Relaxed structures: Ga3AlP2As2

In Ga3AlP2As2, every As atom was replaced by Sb or Bi. Each began in the structure of Ga3AlP2As2, and the atoms and the lattice relaxed within its symmetry.

Ga3AlP2As2 (P3m1), relaxed in OFR2 (VASP):
{"group": "P3m1", "cell": {"a": 3.906, "c": 12.881}, "sites": [["Al", "1a", 0, 0, 0.2457], ["As", "1a", 0, 0, 0.4366], ["As", "1a", 0, 0, 0.9365], ["Ga", "1a", 0, 0, 0.7466], ["Ga", "1c", "2/3", "1/3", 0.0036], ["Ga", "1c", "2/3", "1/3", 0.5044], ["P", "1c", "2/3", "1/3", 0.187], ["P", "1c", "2/3", "1/3", 0.6877]]}

Ga3AlP2As2 (P3m1), relaxed in WC (SIESTA):
{"group": "P3m1", "cell": {"a": 3.936, "c": 12.976}, "sites": [["Al", "1a", 0, 0, 0.2455], ["As", "1a", 0, 0, 0.4362], ["As", "1a", 0, 0, 0.9366], ["Ga", "1a", 0, 0, 0.7461], ["Ga", "1c", "2/3", "1/3", 0.0041], ["Ga", "1c", "2/3", "1/3", 0.5042], ["P", "1c", "2/3", "1/3", 0.1877], ["P", "1c", "2/3", "1/3", 0.6875]]}

Ga3AlP2Sb2 (P3m1), relaxed in r2SCAN (our DFT code):
{"group": "P3m1", "cell": {"a": 4.084, "c": 13.53}, "sites": [["Al", "1a", 0, 0, 0.2383], ["Ga", "1a", 0, 0, 0.7397], ["Ga", "1c", "2/3", "1/3", 0.0118], ["Ga", "1c", "2/3", "1/3", 0.5119], ["P", "1c", "2/3", "1/3", 0.1874], ["P", "1c", "2/3", "1/3", 0.6871], ["Sb", "1a", 0, 0, 0.4358], ["Sb", "1a", 0, 0, 0.9361]]}

Ga3AlP2Sb2 (P3m1), relaxed in PBEsol (our DFT code):
{"group": "P3m1", "cell": {"a": 4.072, "c": 13.48}, "sites": [["Al", "1a", 0, 0, 0.2379], ["Ga", "1a", 0, 0, 0.7392], ["Ga", "1c", "2/3", "1/3", 0.0119], ["Ga", "1c", "2/3", "1/3", 0.5123], ["P", "1c", "2/3", "1/3", 0.1877], ["P", "1c", "2/3", "1/3", 0.6876], ["Sb", "1a", 0, 0, 0.4356], ["Sb", "1a", 0, 0, 0.9357]]}

Ga3AlP2Sb2 (P3m1), relaxed in OFR2 (VASP):
{"group": "P3m1", "cell": {"a": 4.065, "c": 13.473}, "sites": [["Al", "1a", 0, 0, 0.2382], ["Ga", "1a", 0, 0, 0.7397], ["Ga", "1c", "2/3", "1/3", 0.0116], ["Ga", "1c", "2/3", "1/3", 0.5121], ["P", "1c", "2/3", "1/3", 0.1873], ["P", "1c", "2/3", "1/3", 0.6874], ["Sb", "1a", 0, 0, 0.436], ["Sb", "1a", 0, 0, 0.9358]]}

Ga3AlP2Sb2 (P3m1), relaxed in WC (SIESTA):
{"group": "P3m1", "cell": {"a": 4.093, "c": 13.549}, "sites": [["Al", "1a", 0, 0, 0.2378], ["Ga", "1a", 0, 0, 0.7391], ["Ga", "1c", "2/3", "1/3", 0.0121], ["Ga", "1c", "2/3", "1/3", 0.5121], ["P", "1c", "2/3", "1/3", 0.1882], ["P", "1c", "2/3", "1/3", 0.6876], ["Sb", "1a", 0, 0, 0.4354], ["Sb", "1a", 0, 0, 0.9358]]}

Ga3AlP2Bi2 (P3m1), relaxed in PBEsol (our DFT code):
{"group": "P3m1", "cell": {"a": 4.133, "c": 13.773}, "sites": [["Al", "1a", 0, 0, 0.2346], ["Bi", "1a", 0, 0, 0.4344], ["Bi", "1a", 0, 0, 0.9338], ["Ga", "1a", 0, 0, 0.7338], ["Ga", "1c", "2/3", "1/3", 0.0165], ["Ga", "1c", "2/3", "1/3", 0.5174], ["P", "1c", "2/3", "1/3", 0.1887], ["P", "1c", "2/3", "1/3", 0.6887]]}

Ga3AlP2Bi2 (P3m1), relaxed in OFR2 (VASP):
{"group": "P3m1", "cell": {"a": 4.127, "c": 13.718}, "sites": [["Al", "1a", 0, 0, 0.2356], ["Bi", "1a", 0, 0, 0.4348], ["Bi", "1a", 0, 0, 0.9346], ["Ga", "1a", 0, 0, 0.7358], ["Ga", "1c", "2/3", "1/3", 0.0154], ["Ga", "1c", "2/3", "1/3", 0.5159], ["P", "1c", "2/3", "1/3", 0.1881], ["P", "1c", "2/3", "1/3", 0.6879]]}

Ga3AlP2Bi2 (P3m1), relaxed in WC (SIESTA):
{"group": "P3m1", "cell": {"a": 4.159, "c": 13.842}, "sites": [["Al", "1a", 0, 0, 0.2344], ["Bi", "1a", 0, 0, 0.4342], ["Bi", "1a", 0, 0, 0.9338], ["Ga", "1a", 0, 0, 0.7336], ["Ga", "1c", "2/3", "1/3", 0.0166], ["Ga", "1c", "2/3", "1/3", 0.5172], ["P", "1c", "2/3", "1/3", 0.1893], ["P", "1c", "2/3", "1/3", 0.6889]]}

Ga3AlP2Sb2 (P3m1), held on the lattice of Ga3AlP2As2, relaxed in r2SCAN (our DFT code):
{"group": "P3m1", "cell": {"a": 3.922, "c": 12.929}, "sites": [["Al", "1a", 0, 0, 0.2368], ["Ga", "1a", 0, 0, 0.7385], ["Ga", "1c", "2/3", "1/3", 0.0129], ["Ga", "1c", "2/3", "1/3", 0.5128], ["P", "1c", "2/3", "1/3", 0.1893], ["P", "1c", "2/3", "1/3", 0.6889], ["Sb", "1a", 0, 0, 0.4341], ["Sb", "1a", 0, 0, 0.9347]]}

Ga3AlP2Sb2 (P3m1), held on the lattice of Ga3AlP2As2, relaxed in PBEsol (our DFT code):
{"group": "P3m1", "cell": {"a": 3.916, "c": 12.898}, "sites": [["Al", "1a", 0, 0, 0.2362], ["Ga", "1a", 0, 0, 0.7378], ["Ga", "1c", "2/3", "1/3", 0.0132], ["Ga", "1c", "2/3", "1/3", 0.5133], ["P", "1c", "2/3", "1/3", 0.1898], ["P", "1c", "2/3", "1/3", 0.6896], ["Sb", "1a", 0, 0, 0.4338], ["Sb", "1a", 0, 0, 0.9343]]}

Ga3AlP2Sb2 (P3m1), held on the lattice of Ga3AlP2As2, relaxed in OFR2 (VASP):
{"group": "P3m1", "cell": {"a": 3.907, "c": 12.877}, "sites": [["Al", "1a", 0, 0, 0.2366], ["Ga", "1a", 0, 0, 0.7383], ["Ga", "1c", "2/3", "1/3", 0.0129], ["Ga", "1c", "2/3", "1/3", 0.5132], ["P", "1c", "2/3", "1/3", 0.1893], ["P", "1c", "2/3", "1/3", 0.6893], ["Sb", "1a", 0, 0, 0.4342], ["Sb", "1a", 0, 0, 0.9344]]}

Ga3AlP2Sb2 (P3m1), held on the lattice of Ga3AlP2As2, relaxed in WC (SIESTA):
{"group": "P3m1", "cell": {"a": 3.937, "c": 12.97}, "sites": [["Al", "1a", 0, 0, 0.2361], ["Ga", "1a", 0, 0, 0.7377], ["Ga", "1c", "2/3", "1/3", 0.0133], ["Ga", "1c", "2/3", "1/3", 0.5132], ["P", "1c", "2/3", "1/3", 0.1901], ["P", "1c", "2/3", "1/3", 0.6895], ["Sb", "1a", 0, 0, 0.4337], ["Sb", "1a", 0, 0, 0.9343]]}
